Triclinic Ru4TaNb3C6 from first principles

This crystal was modelled from Cr2Ta2C3 (C2/m) by replacing Cr by Ru, then replacing 75% of the Ta by Nb in an ordered pattern.

Method
We optimised the atoms and lattice with plane-wave r2SCAN in our DFT code. For comparison we relaxed it with the hybrid HSE06 (our DFT code) and the machine-learned potential PET-OMat-S.

Computing times, on virtual CPUs of a shared AMD EPYC server
Method | k-points | One run
r2SCAN (our DFT code) | 7×7×6 | 2.6 min on 2 CPUs
r2SCAN (VASP) | 7×7×6 | not given
HSEsol (our DFT code) | 7×7×6 | 2.1 min on 8 CPUs
HSE06 (our DFT code) | 7×7×6 | 2.2 min on 8 CPUs
PET-OMat-S | n/a | 2.9 s on 1 CPU
One run is the wall time to compute the 14-atom cell from scratch, at fixed geometry with those k-points, plus any analysis of its bands, orbitals and charges, which differs between methods.

The formation energy's elemental references include diamond-cubic C. HSE06 tends to make a metal's bands too wide and its moments too large, so a GGA is often nearer to measurement. The density of states is a broadened average over interpolated bands, and can be 20% or more from the value at the Fermi level itself. The k-mesh alone can make changes of about 3% in the density of states, so its trend here is hardly resolved.

Structure
The crystal is triclinic (P1). Its primitive cell in extended XYZ format, in Å:
14
Lattice="5.147 -1.6102 0.1371 -1.5554 3.2188 4.9755 -1.5554 -3.2216 4.9774" pbc="T T T"
C -1.55 -3.211 4.969
C -1.546 -0.012 4.973
C 1.322 -0.007 3.788
C -0.241 0.003 8.765
C 0.701 -1.611 6.298
C 2.27 -1.611 1.33
Ru 1.078 -0.009 1.759
Ru -0.477 0.007 6.732
Ru 0.947 -1.61 8.329
Ru 2.517 -1.614 3.36
Nb 2.195 -3.223 5.801
Nb 2.205 0.002 5.8
Nb -0.158 1.609 4.289
Ta -0.157 -1.613 4.299

Properties
Formation energy (eV/atom): r2SCAN gives −0.204, HSE06 gives −0.230, PET-OMat-S gives −0.092
Volume per atom (Å³): r2SCAN gives 11.88, HSE06 gives 11.66, PET-OMat-S gives 12.12
Bulk modulus (GPa): PET-OMat-S gives 186
Density of states within 0.4 eV of E_F (states/eV per atom): r2SCAN gives 0.38, HSE06 gives 0.28

It has no band gap in r2SCAN, and the states at the Fermi level are mainly Ru d and Nb d. It has none in HSEsol or HSE06 either.

Stability
At 0 K, PET-OMat-S finds no imaginary vibration at the zone centre.